Relaxed structures: Sr2GaTaO6

Films of Sr2GaTaO6 with (100) faces were cut to different thicknesses. Each has the bulk's composition, and bare surfaces. The in-plane lattice was held at the bulk's, and all atoms relaxed.

The (100) surface of Sr2GaTaO6 (I4/m), 5.5 Å film, relaxed in r2SCAN:
20
Lattice="5.5614 0 0 0 7.9267 0 0 0 18.157" pbc="T T F"
O 3.947 0 6.605
O 1.257 3.963 6.932
Sr 5.436 2.032 7.293
Sr 5.436 5.895 7.293
O 0.902 0 8.097
Ta 2.867 0 8.085
O 2.748 1.944 8.245
Ga 2.53 3.963 8.204
O 2.748 5.982 8.245
O 4.412 3.963 8.454
O 3.93 0 9.703
O 0.033 2.019 9.912
O 0.033 5.908 9.912
Ga 0.251 0 9.953
O 1.879 3.963 10.06
Ta 5.475 3.963 10.072
Sr 2.906 1.932 10.864
Sr 2.906 5.995 10.864
O 1.524 0 11.225
O 4.395 3.963 11.552

The (100) surface of Sr2GaTaO6 (I4/m), 5.5 Å film, relaxed in PBEsol:
20
Lattice="5.5403 0 0 0 7.9256 0 0 0 18.157" pbc="T T F"
O 3.939 0 6.614
O 1.226 3.963 6.947
Sr 5.404 2.031 7.317
Sr 5.404 5.895 7.317
O 0.893 0 8.072
Ta 2.856 0 8.092
Ga 2.506 3.963 8.215
O 2.737 1.943 8.263
O 2.737 5.983 8.263
O 4.392 3.963 8.445
O 3.919 0 9.712
Ga 0.264 0 9.942
O 0.033 2.02 9.894
O 0.033 5.906 9.894
O 1.878 3.963 10.085
Ta 5.455 3.963 10.065
Sr 2.906 1.932 10.84
Sr 2.906 5.993 10.84
O 1.544 0 11.21
O 4.371 3.963 11.543

The (100) surface of Sr2GaTaO6 (I4/m), 8.3 Å film, relaxed in r2SCAN:
30
Lattice="5.5614 0 0 0 7.9267 0 0 0 20.9272" pbc="T T F"
O 1.266 3.963 6.629
O 4.459 0 6.657
Sr 0.12 2.055 7.522
Sr 0.12 5.871 7.522
Ta 3.033 0 7.836
O 2.843 1.951 7.759
Ga 2.661 3.963 7.782
O 2.843 5.976 7.759
O 1.16 0 8.697
O 4.428 3.963 8.764
O 1.639 3.963 9.409
O 3.931 0 9.463
Ga 0 0 10.464
O 0 1.982 10.464
Sr 2.781 2.02 10.464
Ta 0 3.963 10.464
O 0 5.945 10.464
Sr 2.781 5.907 10.464
O 1.63 0 11.464
O 3.923 3.963 11.518
O 4.401 0 12.23
O 1.134 3.963 12.163
Ta 2.529 0 13.091
Ga 2.901 3.963 13.145
O 2.718 1.951 13.168
O 2.718 5.976 13.168
Sr 5.442 2.055 13.405
Sr 5.442 5.871 13.405
O 1.102 0 14.27
O 4.295 3.963 14.298

The (100) surface of Sr2GaTaO6 (I4/m), 8.3 Å film, relaxed in PBEsol:
30
Lattice="5.5403 0 0 0 7.9256 0 0 0 20.9272" pbc="T T F"
O 1.238 3.963 6.644
O 4.465 0 6.686
Sr 0.121 2.054 7.549
Sr 0.121 5.872 7.549
Ta 3.018 0 7.845
O 2.83 1.95 7.766
Ga 2.65 3.963 7.782
O 2.83 5.976 7.766
O 1.144 0 8.696
O 4.426 3.963 8.757
O 1.648 3.963 9.425
O 3.895 0 9.485
Ga 0 0 10.464
O 0 1.983 10.464
Sr 2.77 2.022 10.464
Ta 0 3.963 10.464
O 0 5.942 10.464
Sr 2.77 5.903 10.464
O 1.645 0 11.443
O 3.892 3.963 11.502
O 4.396 0 12.231
O 1.115 3.963 12.17
Ta 2.522 0 13.082
Ga 2.89 3.963 13.145
O 2.71 1.95 13.162
O 2.71 5.976 13.162
Sr 5.42 2.054 13.379
Sr 5.42 5.872 13.379
O 1.076 0 14.241
O 4.302 3.963 14.283

The (100) surface of Sr2GaTaO6 (I4/m), 11.1 Å film, relaxed in r2SCAN:
40
Lattice="5.5614 0 0 0 7.9267 0 0 0 23.6974" pbc="T T F"
O 1.268 3.963 6.616
O 4.517 0 6.669
Sr 0.149 2.057 7.527
Sr 0.149 5.87 7.527
O 2.844 1.942 7.742
O 2.844 5.985 7.742
Ta 3.08 0 7.833
Ga 2.652 3.963 7.782
O 1.211 0 8.755
O 4.402 3.963 8.756
O 3.988 0 9.442
O 1.621 3.963 9.392
Ga 0.115 0 10.419
Ta 5.517 3.963 10.434
O 0.008 1.984 10.452
Sr 2.771 1.997 10.507
O 0.008 5.943 10.452
Sr 2.771 5.929 10.507
O 1.643 0 11.626
O 3.942 3.963 11.607
O 4.4 0 12.091
O 1.137 3.963 12.071
Sr 0.009 1.966 13.191
O 2.773 1.979 13.246
O 2.773 5.947 13.246
Sr 0.009 5.961 13.191
Ta 2.825 0 13.263
Ga 2.666 3.963 13.278
O 1.16 0 14.305
O 4.354 3.963 14.255
O 3.94 0 14.941
O 1.57 3.963 14.943
Ga 0.129 0 15.915
Ta 5.262 3.963 15.864
O 5.498 2.022 15.955
O 5.498 5.905 15.955
Sr 2.632 1.907 16.17
Sr 2.632 6.02 16.17
O 3.825 3.963 17.029
O 1.513 0 17.082

The (100) surface of Sr2GaTaO6 (I4/m), 11.1 Å film, relaxed in PBEsol:
40
Lattice="5.5403 0 0 0 7.9256 0 0 0 23.6974" pbc="T T F"
O 1.236 3.963 6.638
O 4.518 0 6.703
Sr 0.146 2.055 7.558
Sr 0.146 5.87 7.558
O 2.828 1.941 7.757
Ga 2.638 3.963 7.789
O 2.828 5.985 7.757
Ta 3.062 0 7.85
O 1.19 0 8.751
O 4.396 3.963 8.753
O 1.626 3.963 9.418
O 3.948 0 9.474
Ga 0.113 0 10.427
Ta 5.491 3.963 10.441
O 0.004 1.985 10.457
Sr 2.757 1.999 10.509
O 0.004 5.941 10.457
Sr 2.757 5.926 10.509
O 1.662 0 11.611
O 3.902 3.963 11.594
O 4.409 0 12.103
O 1.109 3.963 12.087
Sr 0.013 1.963 13.188
O 2.766 1.978 13.241
O 2.766 5.948 13.241
Sr 0.013 5.962 13.188
Ta 2.819 0 13.256
Ga 2.657 3.963 13.271
O 4.362 3.963 14.224
O 1.144 0 14.279
O 3.915 0 14.944
O 1.58 3.963 14.946
Ta 5.249 3.963 15.847
Ga 0.132 0 15.909
O 5.483 2.022 15.941
O 5.483 5.903 15.941
Sr 2.624 1.908 16.139
Sr 2.624 6.018 16.139
O 3.793 3.963 16.995
O 1.534 0 17.06
